Relaxed structures: La2Al3Si

In La2Al3Si, every Si atom was replaced by Ga, Ge or Sn. Each began in the structure of La2Al3Si, and the atoms and the lattice relaxed within its symmetry.

La2Al3Si (Pmm2), relaxed in PBEsol+D3(BJ) (GPAW):
{"group": "Pmm2", "cell": {"a": 4.201, "b": 4.315, "c": 7.476}, "sites": [["Al", "1c", 0.5, 0, 0.3395], ["Al", "1c", 0.5, 0, 0.6773], ["Al", "1d", 0.5, 0.5, 0.1695], ["La", "1a", 0, 0, 0.9993], ["La", "1b", 0, 0.5, 0.5167], ["Si", "1d", 0.5, 0.5, 0.8415]]}

La2Al3Si (Pmm2), relaxed in r2SCAN+D3(BJ) (our DFT code):
{"group": "Pmm2", "cell": {"a": 4.336, "b": 4.422, "c": 7.506}, "sites": [["Al", "1b", 0, 0.5, 0.3228], ["Al", "1b", 0, 0.5, 0.6613], ["Al", "1d", 0.5, 0.5, 0.8302], ["La", "1a", 0, 0, 0.9996], ["La", "1c", 0.5, 0, 0.4844], ["Si", "1d", 0.5, 0.5, 0.158]]}

La2Al3Si (Pmm2), relaxed in OFR2 (VASP):
{"group": "Pmm2", "cell": {"a": 4.332, "b": 4.388, "c": 7.5}, "sites": [["Al", "1b", 0, 0.5, 0.3234], ["Al", "1b", 0, 0.5, 0.6617], ["Al", "1d", 0.5, 0.5, 0.83], ["La", "1a", 0, 0, 0.0002], ["La", "1c", 0.5, 0, 0.4829], ["Si", "1d", 0.5, 0.5, 0.1581]]}

La2Al3Si (Pmm2), relaxed in HISS (our DFT code):
{"group": "Pmm2", "cell": {"a": 4.33, "b": 4.44, "c": 7.511}, "sites": [["Al", "1b", 0, 0.5, 0.3235], ["Al", "1b", 0, 0.5, 0.6612], ["Al", "1d", 0.5, 0.5, 0.8301], ["La", "1a", 0, 0, 0.9994], ["La", "1c", 0.5, 0, 0.4847], ["Si", "1d", 0.5, 0.5, 0.1574]]}

La2Al3Si (Pmm2), relaxed in HSE06 (our DFT code):
{"group": "Pmm2", "cell": {"a": 4.339, "b": 4.428, "c": 7.524}, "sites": [["Al", "1b", 0, 0.5, 0.3236], ["Al", "1b", 0, 0.5, 0.6612], ["Al", "1d", 0.5, 0.5, 0.8299], ["La", "1a", 0, 0, 0.9997], ["La", "1c", 0.5, 0, 0.4843], ["Si", "1d", 0.5, 0.5, 0.1575]]}

La2Al3Si (Pmm2), relaxed in PBEsol (CP2K):
{"group": "Pmm2", "cell": {"a": 4.336, "b": 4.358, "c": 7.548}, "sites": [["Al", "1c", 0.5, 0, 0.3392], ["Al", "1c", 0.5, 0, 0.677], ["Al", "1d", 0.5, 0.5, 0.1698], ["La", "1a", 0, 0, 0.9995], ["La", "1b", 0, 0.5, 0.5164], ["Si", "1d", 0.5, 0.5, 0.8417]]}

La2Al3Ga (Pmm2), relaxed in r2SCAN (our DFT code):
{"group": "Pmm2", "cell": {"a": 4.406, "b": 4.5, "c": 7.637}, "sites": [["Al", "1b", 0, 0.5, 0.3229], ["Al", "1b", 0, 0.5, 0.6594], ["Al", "1d", 0.5, 0.5, 0.8296], ["Ga", "1d", 0.5, 0.5, 0.1593], ["La", "1a", 0, 0, 0.9961], ["La", "1c", 0.5, 0, 0.489]]}

La2Al3Ga (Pmm2), relaxed in r2SCAN+D3(BJ) (our DFT code):
{"group": "Pmm2", "cell": {"a": 4.39, "b": 4.46, "c": 7.61}, "sites": [["Al", "1b", 0, 0.5, 0.3229], ["Al", "1b", 0, 0.5, 0.6594], ["Al", "1d", 0.5, 0.5, 0.8296], ["Ga", "1d", 0.5, 0.5, 0.1592], ["La", "1a", 0, 0, 0.9962], ["La", "1c", 0.5, 0, 0.4889]]}

La2Al3Ga (Pmm2), relaxed in OFR2 (VASP):
{"group": "Pmm2", "cell": {"a": 4.381, "b": 4.42, "c": 7.594}, "sites": [["Al", "1b", 0, 0.5, 0.3232], ["Al", "1b", 0, 0.5, 0.6597], ["Al", "1d", 0.5, 0.5, 0.8296], ["Ga", "1d", 0.5, 0.5, 0.1594], ["La", "1a", 0, 0, 0.9963], ["La", "1c", 0.5, 0, 0.4882]]}

La2Al3Ga (Pmm2), relaxed in HISS (our DFT code):
{"group": "Pmm2", "cell": {"a": 4.398, "b": 4.486, "c": 7.618}, "sites": [["Al", "1b", 0, 0.5, 0.3232], ["Al", "1b", 0, 0.5, 0.6596], ["Al", "1d", 0.5, 0.5, 0.8293], ["Ga", "1d", 0.5, 0.5, 0.1591], ["La", "1a", 0, 0, 0.9963], ["La", "1c", 0.5, 0, 0.4889]]}

La2Al3Ga (Pmm2), relaxed in HSE06 (our DFT code):
{"group": "Pmm2", "cell": {"a": 4.408, "b": 4.469, "c": 7.636}, "sites": [["Al", "1b", 0, 0.5, 0.3236], ["Al", "1b", 0, 0.5, 0.6596], ["Al", "1d", 0.5, 0.5, 0.8289], ["Ga", "1d", 0.5, 0.5, 0.1591], ["La", "1a", 0, 0, 0.9962], ["La", "1c", 0.5, 0, 0.489]]}

La2Al3Ge (Pmm2), relaxed in r2SCAN (our DFT code):
{"group": "Pmm2", "cell": {"a": 4.374, "b": 4.466, "c": 7.569}, "sites": [["Al", "1b", 0, 0.5, 0.3258], ["Al", "1b", 0, 0.5, 0.6619], ["Al", "1d", 0.5, 0.5, 0.827], ["Ge", "1d", 0.5, 0.5, 0.1572], ["La", "1a", 0, 0, 0.9983], ["La", "1c", 0.5, 0, 0.4862]]}

La2Al3Ge (Pmm2), relaxed in PBEsol+D3(BJ) (GPAW):
{"group": "Pmm2", "cell": {"a": 4.207, "b": 4.34, "c": 7.513}, "sites": [["Al", "1c", 0.5, 0, 0.3388], ["Al", "1c", 0.5, 0, 0.6741], ["Al", "1d", 0.5, 0.5, 0.173], ["Ge", "1d", 0.5, 0.5, 0.8424], ["La", "1a", 0, 0, 0.0007], ["La", "1b", 0, 0.5, 0.5147]]}

La2Al3Ge (Pmm2), relaxed in r2SCAN+D3(BJ) (our DFT code):
{"group": "Pmm2", "cell": {"a": 4.357, "b": 4.427, "c": 7.541}, "sites": [["Al", "1b", 0, 0.5, 0.3257], ["Al", "1b", 0, 0.5, 0.6618], ["Al", "1d", 0.5, 0.5, 0.827], ["Ge", "1d", 0.5, 0.5, 0.1572], ["La", "1a", 0, 0, 0.9984], ["La", "1c", 0.5, 0, 0.4862]]}

La2Al3Ge (Pmm2), relaxed in OFR2 (VASP):
{"group": "Pmm2", "cell": {"a": 4.352, "b": 4.393, "c": 7.535}, "sites": [["Al", "1b", 0, 0.5, 0.3258], ["Al", "1b", 0, 0.5, 0.6619], ["Al", "1d", 0.5, 0.5, 0.8266], ["Ge", "1d", 0.5, 0.5, 0.1571], ["La", "1a", 0, 0, 0.9994], ["La", "1c", 0.5, 0, 0.4855]]}

La2Al3Ge (Pmm2), relaxed in HISS (our DFT code):
{"group": "Pmm2", "cell": {"a": 4.352, "b": 4.447, "c": 7.548}, "sites": [["Al", "1b", 0, 0.5, 0.3263], ["Al", "1b", 0, 0.5, 0.6616], ["Al", "1d", 0.5, 0.5, 0.8269], ["Ge", "1d", 0.5, 0.5, 0.1568], ["La", "1a", 0, 0, 0.9979], ["La", "1c", 0.5, 0, 0.4868]]}

La2Al3Ge (Pmm2), relaxed in HSE06 (our DFT code):
{"group": "Pmm2", "cell": {"a": 4.364, "b": 4.434, "c": 7.566}, "sites": [["Al", "1b", 0, 0.5, 0.3266], ["Al", "1b", 0, 0.5, 0.6617], ["Al", "1d", 0.5, 0.5, 0.8265], ["Ge", "1d", 0.5, 0.5, 0.1568], ["La", "1a", 0, 0, 0.9982], ["La", "1c", 0.5, 0, 0.4865]]}

La2Al3Sn (Pmm2), relaxed in r2SCAN (our DFT code):
{"group": "Pmm2", "cell": {"a": 4.488, "b": 4.5, "c": 7.806}, "sites": [["Al", "1c", 0.5, 0, 0.337], ["Al", "1c", 0.5, 0, 0.6622], ["Al", "1d", 0.5, 0.5, 0.1851], ["La", "1a", 0, 0, 0.0104], ["La", "1b", 0, 0.5, 0.5051], ["Sn", "1d", 0.5, 0.5, 0.8439]]}

La2Al3Sn (Pmm2), relaxed in r2SCAN+D3(BJ) (our DFT code):
{"group": "Pmm2", "cell": {"a": 4.446, "b": 4.483, "c": 7.776}, "sites": [["Al", "1c", 0.5, 0, 0.3371], ["Al", "1c", 0.5, 0, 0.6623], ["Al", "1d", 0.5, 0.5, 0.185], ["La", "1a", 0, 0, 0.0104], ["La", "1b", 0, 0.5, 0.505], ["Sn", "1d", 0.5, 0.5, 0.8439]]}

La2Al3Sn (Pmm2), relaxed in HISS (our DFT code):
{"group": "Pmm2", "cell": {"a": 4.471, "b": 4.477, "c": 7.776}, "sites": [["Al", "1c", 0.5, 0, 0.3372], ["Al", "1c", 0.5, 0, 0.6625], ["Al", "1d", 0.5, 0.5, 0.1846], ["La", "1a", 0, 0, 0.0103], ["La", "1b", 0, 0.5, 0.5052], ["Sn", "1d", 0.5, 0.5, 0.844]]}

La2Al3Sn (Pmm2), relaxed in HSE06 (our DFT code):
{"group": "Pmm2", "cell": {"a": 4.456, "b": 4.488, "c": 7.794}, "sites": [["Al", "1c", 0.5, 0, 0.3371], ["Al", "1c", 0.5, 0, 0.6621], ["Al", "1d", 0.5, 0.5, 0.185], ["La", "1a", 0, 0, 0.0103], ["La", "1b", 0, 0.5, 0.5052], ["Sn", "1d", 0.5, 0.5, 0.8441]]}

La2Al3Sn (Pmm2), relaxed in PBEsol (CP2K):
{"group": "Pmm2", "cell": {"a": 4.354, "b": 4.523, "c": 7.849}, "sites": [["Al", "1c", 0.5, 0, 0.337], ["Al", "1c", 0.5, 0, 0.6612], ["Al", "1d", 0.5, 0.5, 0.1858], ["La", "1a", 0, 0, 0.0117], ["La", "1b", 0, 0.5, 0.5041], ["Sn", "1d", 0.5, 0.5, 0.8439]]}

La2Al3Ga (Pmm2), held on the lattice of La2Al3Si, relaxed in r2SCAN (our DFT code):
{"group": "Pmm2", "cell": {"a": 4.352, "b": 4.461, "c": 7.534}, "sites": [["Al", "1b", 0, 0.5, 0.3227], ["Al", "1b", 0, 0.5, 0.6593], ["Al", "1d", 0.5, 0.5, 0.8297], ["Ga", "1d", 0.5, 0.5, 0.1595], ["La", "1a", 0, 0, 0.996], ["La", "1c", 0.5, 0, 0.4891]]}

La2Al3Ga (Pmm2), held on the lattice of La2Al3Si, relaxed in r2SCAN+D3(BJ) (our DFT code):
{"group": "Pmm2", "cell": {"a": 4.335, "b": 4.423, "c": 7.506}, "sites": [["Al", "1b", 0, 0.5, 0.3227], ["Al", "1b", 0, 0.5, 0.6593], ["Al", "1d", 0.5, 0.5, 0.8297], ["Ga", "1d", 0.5, 0.5, 0.1595], ["La", "1a", 0, 0, 0.996], ["La", "1c", 0.5, 0, 0.4891]]}

La2Al3Ga (Pmm2), held on the lattice of La2Al3Si, relaxed in OFR2 (VASP):
{"group": "Pmm2", "cell": {"a": 4.332, "b": 4.391, "c": 7.501}, "sites": [["Al", "1b", 0, 0.5, 0.3229], ["Al", "1b", 0, 0.5, 0.6595], ["Al", "1d", 0.5, 0.5, 0.8297], ["Ga", "1d", 0.5, 0.5, 0.1595], ["La", "1a", 0, 0, 0.9969], ["La", "1c", 0.5, 0, 0.4879]]}

La2Al3Ga (Pmm2), held on the lattice of La2Al3Si, relaxed in HISS (our DFT code):
{"group": "Pmm2", "cell": {"a": 4.33, "b": 4.44, "c": 7.51}, "sites": [["Al", "1b", 0, 0.5, 0.323], ["Al", "1b", 0, 0.5, 0.6594], ["Al", "1d", 0.5, 0.5, 0.8295], ["Ga", "1d", 0.5, 0.5, 0.1592], ["La", "1a", 0, 0, 0.9962], ["La", "1c", 0.5, 0, 0.489]]}

La2Al3Ga (Pmm2), held on the lattice of La2Al3Si, relaxed in HSE06 (our DFT code):
{"group": "Pmm2", "cell": {"a": 4.339, "b": 4.428, "c": 7.523}, "sites": [["Al", "1b", 0, 0.5, 0.3234], ["Al", "1b", 0, 0.5, 0.6594], ["Al", "1d", 0.5, 0.5, 0.8291], ["Ga", "1d", 0.5, 0.5, 0.1592], ["La", "1a", 0, 0, 0.9961], ["La", "1c", 0.5, 0, 0.4891]]}
